Relaxed structures: KAu3Sn3

Films of KAu3Sn3 were cut with (001) or (010) faces. Each has the bulk's composition, and bare surfaces. The in-plane lattice was held at the bulk's, and all atoms relaxed.

KAu3Sn3 (Pmmn), relaxed in r2SCAN (our DFT code):
{"group": "Pmmn", "origin": 2, "cell": {"a": 4.663, "b": 7.784, "c": 9.391}, "sites": [["Au", "2b", 0.25, 0.75, 0.5739], ["Au", "4e", 0.25, 0.0382, 0.0838], ["K", "2a", 0.25, 0.25, 0.7635], ["Sn", "2b", 0.25, 0.75, 0.8895], ["Sn", "4e", 0.25, 0.0467, 0.3792]]}

KAu3Sn3 (Pmmn), relaxed in PBEsol (our DFT code):
{"group": "Pmmn", "origin": 2, "cell": {"a": 4.659, "b": 7.678, "c": 9.298}, "sites": [["Au", "2b", 0.25, 0.75, 0.5713], ["Au", "4e", 0.25, 0.0403, 0.0811], ["K", "2a", 0.25, 0.25, 0.7618], ["Sn", "2b", 0.25, 0.75, 0.8856], ["Sn", "4e", 0.25, 0.0456, 0.3779]]}

KAu3Sn3 (Pmmn), relaxed in r2SCAN+SOC (our DFT code):
{"group": "Pmmn", "origin": 2, "cell": {"a": 4.638, "b": 7.771, "c": 9.36}, "sites": [["Au", "2b", 0.25, 0.75, 0.5736], ["Au", "4e", 0.25, 0.0398, 0.0824], ["K", "2a", 0.25, 0.25, 0.763], ["Sn", "2b", 0.25, 0.75, 0.8894], ["Sn", "4e", 0.25, 0.0459, 0.3784]]}

KAu3Sn3 (Pmmn), relaxed in LDA (SIESTA):
{"group": "Pmmn", "origin": 2, "cell": {"a": 4.686, "b": 7.53, "c": 9.235}, "sites": [["Au", "2b", 0.25, 0.75, 0.5726], ["Au", "4e", 0.25, 0.0403, 0.0791], ["K", "2a", 0.25, 0.25, 0.7591], ["Sn", "2b", 0.25, 0.75, 0.8817], ["Sn", "4e", 0.25, 0.0432, 0.3766]]}

The (001) surface of KAu3Sn3 (Pmmn), 9.3 Å film, relaxed in r2SCAN (our DFT code):
14
Lattice="4.6632 0 0 0 7.7835 0 0 0 20.9742" pbc="T T F"
Au 2.332 0 6.762
Sn 0 1.496 6.876
Sn 0 6.287 6.876
K 2.332 3.892 8.075
Sn 2.332 0 9.593
Au 0 1.627 9.654
Au 0 6.157 9.654
Au 2.332 2.265 11.32
Au 2.332 5.518 11.32
Sn 0 3.892 11.381
K 0 0 12.9
Sn 2.332 2.396 14.098
Sn 2.332 5.388 14.098
Au 0 3.892 14.213

The (001) surface of KAu3Sn3 (Pmmn), 9.3 Å film, relaxed in PBEsol (our DFT code):
14
Lattice="4.6588 0 0 0 7.6796 0 0 0 20.9742" pbc="T T F"
Au 2.329 0 6.772
Sn 0 1.492 6.919
Sn 0 6.188 6.919
K 2.329 3.84 8.1
Sn 2.329 0 9.585
Au 0 1.586 9.685
Au 0 6.094 9.685
Au 2.329 2.254 11.289
Au 2.329 5.425 11.289
Sn 0 3.84 11.39
K 0 0 12.875
Sn 2.329 2.348 14.055
Sn 2.329 5.332 14.055
Au 0 3.84 14.202

The (001) surface of KAu3Sn3 (Pmmn), 9.3 Å film, relaxed in r2SCAN+SOC (our DFT code):
14
Lattice="4.6394 0 0 0 7.7687 0 0 0 20.9742" pbc="T T F"
Au 2.32 0 6.77
Sn 0 1.498 6.894
Sn 0 6.271 6.894
K 2.32 3.884 8.081
Sn 2.32 0 9.587
Au 0 1.618 9.673
Au 0 6.151 9.673
Au 2.32 2.266 11.301
Au 2.32 5.502 11.301
Sn 0 3.884 11.387
K 0 0 12.893
Sn 2.32 2.386 14.081
Sn 2.32 5.382 14.081
Au 0 3.884 14.205

The (001) surface of KAu3Sn3 (Pmmn), 9.3 Å film, relaxed in LDA (SIESTA):
14
Lattice="4.6867 0 0 0 7.5272 0 0 0 20.9742" pbc="T T F"
Au 2.343 0 6.801
Sn 0 1.503 6.916
Sn 0 6.024 6.916
K 2.343 3.764 8.183
Sn 2.343 0 9.57
Au 0 1.565 9.667
Au 0 5.962 9.667
Au 2.343 2.199 11.307
Au 2.343 5.328 11.307
Sn 0 3.764 11.405
K 0 0 12.791
Sn 2.343 2.261 14.058
Sn 2.343 5.266 14.058
Au 0 3.764 14.173

The (010) surface of KAu3Sn3 (Pmmn), 11.5 Å film, relaxed in r2SCAN (our DFT code):
21
Lattice="9.39 0 0 0 4.6632 0 0 0 23.8948" pbc="T T F"
Sn 5.602 2.332 6.574
Au 8.306 2.332 6.631
K 2.197 2.332 7.773
Sn 8.34 0 8.031
Au 5.454 0 8.143
Sn 5.936 2.332 9.67
Au 8.667 2.332 9.874
Au 0.878 0 10.194
Sn 3.619 0 10.34
K 7.249 0 11.947
Sn 1.242 2.332 11.947
Au 4.102 2.332 11.947
Sn 3.619 0 13.555
Au 0.878 0 13.701
Au 8.667 2.332 14.02
Sn 5.936 2.332 14.225
Au 5.454 0 15.752
Sn 8.34 0 15.864
K 2.197 2.332 16.121
Sn 5.602 2.332 17.32
Au 8.306 2.332 17.263

The (010) surface of KAu3Sn3 (Pmmn), 11.5 Å film, relaxed in PBEsol (our DFT code):
21
Lattice="9.2958 0 0 0 4.6588 0 0 0 23.8948" pbc="T T F"
Sn 5.54 2.329 6.59
Au 8.229 2.329 6.74
K 2.189 2.329 7.832
Au 5.344 0 8.138
Sn 8.217 0 8.122
Sn 5.89 2.329 9.667
Au 8.614 2.329 9.883
Au 0.856 0 10.268
Sn 3.589 0 10.362
K 7.15 0 11.947
Sn 1.271 2.329 11.947
Au 4.124 2.329 11.947
Sn 3.589 0 13.533
Au 0.856 0 13.627
Au 8.614 2.329 14.012
Sn 5.89 2.329 14.228
Au 5.344 0 15.757
Sn 8.217 0 15.773
K 2.189 2.329 16.063
Au 8.229 2.329 17.154
Sn 5.54 2.329 17.305

The (010) surface of KAu3Sn3 (Pmmn), 11.5 Å film, relaxed in r2SCAN+SOC (our DFT code):
21
Lattice="9.3609 0 0 0 4.6394 0 0 0 23.8948" pbc="T T F"
Sn 5.584 2.32 6.59
Au 8.282 2.32 6.639
K 2.193 2.32 7.767
Sn 8.314 0 8.026
Au 5.438 0 8.168
Sn 5.923 2.32 9.688
Au 8.651 2.32 9.862
Au 0.866 0 10.194
Sn 3.598 0 10.339
K 7.234 0 11.947
Sn 1.231 2.32 11.947
Au 4.087 2.32 11.947
Sn 3.598 0 13.556
Au 0.866 0 13.701
Au 8.651 2.32 14.033
Sn 5.923 2.32 14.207
Au 5.438 0 15.727
Sn 8.314 0 15.869
K 2.193 2.32 16.127
Sn 5.584 2.32 17.305
Au 8.282 2.32 17.256

The (010) surface of KAu3Sn3 (Pmmn), 11.5 Å film, relaxed in LDA (SIESTA):
21
Lattice="9.2348 0 0 0 4.6867 0 0 0 23.8948" pbc="T T F"
Sn 5.451 2.343 6.64
Au 8.154 2.343 6.856
K 2.185 2.343 8.041
Au 5.322 0 8.187
Sn 8.174 0 8.181
Sn 5.867 2.343 9.699
Au 8.57 2.343 9.959
Au 0.829 0 10.341
Sn 3.572 0 10.384
K 7.058 0 11.947
Sn 1.324 2.343 11.947
Au 4.129 2.343 11.947
Sn 3.572 0 13.511
Au 0.829 0 13.554
Au 8.57 2.343 13.936
Sn 5.867 2.343 14.196
Au 5.322 0 15.707
Sn 8.174 0 15.714
K 2.185 2.343 15.854
Au 8.154 2.343 17.039
Sn 5.451 2.343 17.254
